Relaxed structures from a DFT study of O on S's site in WS2 (P63/mmc)

They can include metastable forms and reference structures, such as a clean host or a free molecule. Learned potentials proposed many of the starting structures, and made any amorphous part.

A periodic cell (OS35W18), relaxed in r2SCAN+rVV10:
54
Lattice="9.5115 0 0 4.7557 8.2372 0 0 0 12.4942" pbc="T T T"
S 1.591 0.913 1.562
S 4.759 0.914 1.564
S 7.927 0.913 1.562
S 3.174 3.66 1.563
S 6.344 3.66 1.564
S 9.515 3.662 1.562
S 4.759 6.405 1.564
S 7.93 6.405 1.564
S 11.1 6.406 1.564
W 3.168 1.824 3.122
W 6.339 1.823 3.122
W 9.509 1.824 3.116
W 4.753 4.569 3.122
W 7.924 4.569 3.122
W 11.094 4.569 3.122
W 6.338 7.315 3.122
W 9.509 7.315 3.122
W 12.679 7.316 3.122
S 1.586 0.916 4.678
S 4.759 0.914 4.68
S 7.932 0.915 4.678
S 3.173 3.659 4.68
S 6.345 3.659 4.68
S 9.515 3.656 4.678
S 4.759 6.406 4.679
S 7.929 6.405 4.68
S 11.1 6.405 4.68
S 3.129 1.824 7.793
S 6.379 1.825 7.792
S 7.951 4.536 7.792
S 11.071 4.538 7.792
S 4.755 4.572 7.795
S 9.51 7.318 7.771
S 6.32 7.358 7.793
S 12.701 7.352 7.793
O 9.51 1.825 8.278
W 4.76 0.911 9.331
W 3.166 3.658 9.348
W 6.355 3.66 9.349
W 4.763 6.416 9.35
W 7.934 6.409 9.331
W 11.097 6.409 9.331
W 1.533 0.949 9.376
W 7.982 0.945 9.373
W 9.516 3.594 9.375
S 3.165 1.812 10.898
S 6.343 1.811 10.897
S 4.756 4.572 10.905
S 7.945 4.576 10.899
S 11.08 4.574 10.898
S 6.355 7.332 10.899
S 9.511 7.317 10.887
S 12.668 7.327 10.897
S 9.507 1.823 11.012

A periodic cell (OS75W38), relaxed in r2SCAN+rVV10:
114
Lattice="-11.0967 -8.2372 0 -12.6819 5.4914 0 -6.341 0 -12.4942" pbc="T T T"
S -15.852 -7.322 -10.938
S -23.779 -4.575 -10.93
S -20.609 -4.577 -10.934
S -17.438 -4.575 -10.938
S -14.268 -4.577 -10.935
S -25.365 -1.831 -10.934
S -22.194 -1.831 -10.934
S -19.023 -1.831 -10.936
S -15.853 -1.831 -10.935
S -12.683 -1.831 -10.934
S -9.513 -1.831 -10.935
S -23.78 0.914 -10.935
S -20.609 0.915 -10.936
S -17.438 0.915 -10.935
S -14.269 0.915 -10.931
S -11.096 0.914 -10.93
S -7.928 0.915 -10.937
S -19.024 3.661 -10.936
S -15.853 3.661 -10.934
W -17.438 -6.406 -9.379
W -14.269 -6.407 -9.373
W -25.365 -3.66 -9.371
W -22.192 -3.66 -9.371
W -19.021 -3.661 -9.374
W -15.853 -3.662 -9.373
W -12.682 -3.661 -9.373
W -23.779 -0.915 -9.373
W -20.607 -0.915 -9.374
W -17.437 -0.915 -9.374
W -14.267 -0.916 -9.372
W -11.096 -0.916 -9.372
W -7.926 -0.914 -9.374
W -22.193 1.831 -9.374
W -19.023 1.832 -9.374
W -15.853 1.832 -9.372
W -12.681 1.831 -9.371
W -9.509 1.831 -9.372
W -17.438 4.578 -9.374
S -15.857 -7.32 -7.812
S -20.607 -4.576 -7.811
S -17.438 -4.581 -7.812
S -14.268 -4.577 -7.812
S -11.097 -4.576 -7.812
S -25.366 -1.829 -7.811
S -22.194 -1.83 -7.812
S -19.023 -1.832 -7.812
S -15.854 -1.832 -7.811
S -12.682 -1.832 -7.811
S -9.511 -1.831 -7.812
S -20.608 0.915 -7.813
S -17.439 0.915 -7.812
S -14.268 0.915 -7.811
S -11.096 0.915 -7.81
S -7.922 0.917 -7.812
S -19.024 3.662 -7.813
S -15.855 3.662 -7.811
S -12.682 3.661 -7.81
S -14.323 -6.412 -4.691
S -11.106 -6.408 -4.709
S -22.18 -3.669 -4.706
S -18.991 -3.706 -4.692
S -15.886 -3.707 -4.692
S -12.697 -3.669 -4.706
S -9.51 -3.653 -4.709
S -20.604 -0.921 -4.71
S -17.44 -0.918 -4.71
S -14.276 -0.924 -4.712
S -11.095 -0.915 -4.71
S -7.905 -0.864 -4.692
S -4.78 -0.863 -4.692
S -19.024 1.847 -4.705
S -15.857 1.842 -4.712
S -12.672 1.828 -4.712
S -9.457 1.824 -4.693
S -14.27 4.579 -4.71
O -17.439 -6.407 -4.199
W -22.194 -1.835 -3.15
W -12.689 -1.835 -3.15
W -14.269 0.915 -3.155
W -12.677 3.657 -3.151
W -12.695 -7.324 -3.148
W -20.595 -4.587 -3.135
W -17.44 -4.644 -3.097
W -14.283 -4.585 -3.135
W -11.101 -4.576 -3.15
W -7.925 -4.574 -3.15
W -19.018 -1.84 -3.148
W -15.864 -1.84 -3.149
W -9.509 -1.82 -3.147
W -6.343 -1.812 -3.135
W -17.44 0.922 -3.15
W -11.086 0.911 -3.149
W -4.817 0.95 -3.096
W -7.866 0.95 -3.097
W -15.858 3.674 -3.149
S -14.275 -6.418 -1.575
S -11.101 -6.408 -1.59
S -22.191 -3.663 -1.585
S -19.01 -3.662 -1.576
S -15.867 -3.662 -1.575
S -12.685 -3.662 -1.585
S -9.511 -3.657 -1.59
S -6.342 -3.657 -1.585
S -20.606 -0.917 -1.59
S -17.439 -0.912 -1.589
S -14.274 -0.916 -1.591
S -11.1 -0.917 -1.588
S -7.933 -0.901 -1.575
S -4.75 -0.902 -1.576
S -15.852 1.837 -1.591
S -12.679 1.826 -1.592
S -9.504 1.818 -1.576
S -14.265 4.575 -1.589
S -6.342 1.831 -1.46

A periodic cell (OS35W18), relaxed in HSE06:
54
Lattice="9.5115 0 0 4.7557 8.2372 0 0 0 12.4942" pbc="T T T"
S 1.589 0.912 1.572
S 4.758 0.913 1.574
S 7.926 0.912 1.572
S 3.172 3.659 1.574
S 6.343 3.659 1.574
S 9.513 3.661 1.572
S 4.758 6.404 1.574
S 7.929 6.404 1.574
S 11.099 6.405 1.574
W 3.168 1.824 3.122
W 6.339 1.824 3.122
W 9.509 1.824 3.116
W 4.753 4.569 3.122
W 7.924 4.569 3.122
W 11.094 4.569 3.122
W 6.339 7.316 3.122
W 9.509 7.315 3.122
W 12.68 7.316 3.122
S 1.585 0.915 4.668
S 4.758 0.913 4.669
S 7.931 0.914 4.668
S 3.172 3.658 4.67
S 6.344 3.658 4.67
S 9.514 3.655 4.668
S 4.758 6.405 4.669
S 7.928 6.404 4.67
S 11.099 6.404 4.67
S 3.13 1.825 7.803
S 6.38 1.826 7.803
S 7.952 4.537 7.802
S 11.072 4.539 7.802
S 4.756 4.574 7.806
S 9.511 7.319 7.781
S 6.322 7.359 7.803
S 12.702 7.353 7.803
O 9.511 1.826 8.288
W 4.76 0.911 9.331
W 3.166 3.658 9.348
W 6.355 3.66 9.349
W 4.763 6.416 9.35
W 7.934 6.409 9.331
W 11.097 6.409 9.331
W 1.533 0.949 9.376
W 7.982 0.945 9.373
W 9.516 3.593 9.375
S 3.166 1.813 10.888
S 6.344 1.812 10.887
S 4.757 4.573 10.895
S 7.947 4.577 10.889
S 11.081 4.575 10.888
S 6.356 7.333 10.889
S 9.512 7.318 10.877
S 12.669 7.328 10.887
S 9.508 1.824 11.002

A periodic cell (OS35W18), relaxed in DD-RSH-CAM:
54
Lattice="9.5115 0 0 4.7557 8.2372 0 0 0 12.4942" pbc="T T T"
S 1.59 0.912 1.57
S 4.758 0.913 1.571
S 7.927 0.912 1.57
S 3.173 3.659 1.57
S 6.343 3.659 1.571
S 9.514 3.662 1.57
S 4.758 6.405 1.571
S 7.929 6.405 1.572
S 11.099 6.405 1.571
W 3.168 1.824 3.121
W 6.339 1.824 3.122
W 9.509 1.824 3.117
W 4.753 4.569 3.121
W 7.924 4.569 3.122
W 11.094 4.569 3.121
W 6.339 7.316 3.122
W 9.509 7.315 3.121
W 12.68 7.316 3.122
S 1.585 0.915 4.671
S 4.758 0.913 4.671
S 7.932 0.915 4.671
S 3.173 3.658 4.671
S 6.344 3.658 4.671
S 9.515 3.655 4.671
S 4.758 6.405 4.671
S 7.929 6.404 4.671
S 11.1 6.404 4.671
S 3.126 1.825 7.799
S 6.383 1.828 7.8
S 7.953 4.533 7.799
S 11.071 4.536 7.799
S 4.756 4.573 7.802
S 9.511 7.319 7.776
S 6.319 7.361 7.8
S 12.704 7.355 7.8
O 9.51 1.825 8.302
W 4.76 0.91 9.33
W 3.167 3.658 9.347
W 6.355 3.66 9.348
W 4.763 6.415 9.349
W 7.935 6.41 9.331
W 11.095 6.41 9.33
W 7.984 0.947 9.373
W 1.53 0.951 9.376
W 9.516 3.59 9.376
S 3.165 1.812 10.889
S 6.343 1.811 10.889
S 4.756 4.572 10.897
S 7.947 4.577 10.891
S 11.08 4.575 10.89
S 6.356 7.333 10.891
S 9.511 7.318 10.878
S 12.669 7.328 10.889
S 9.507 1.823 11.006
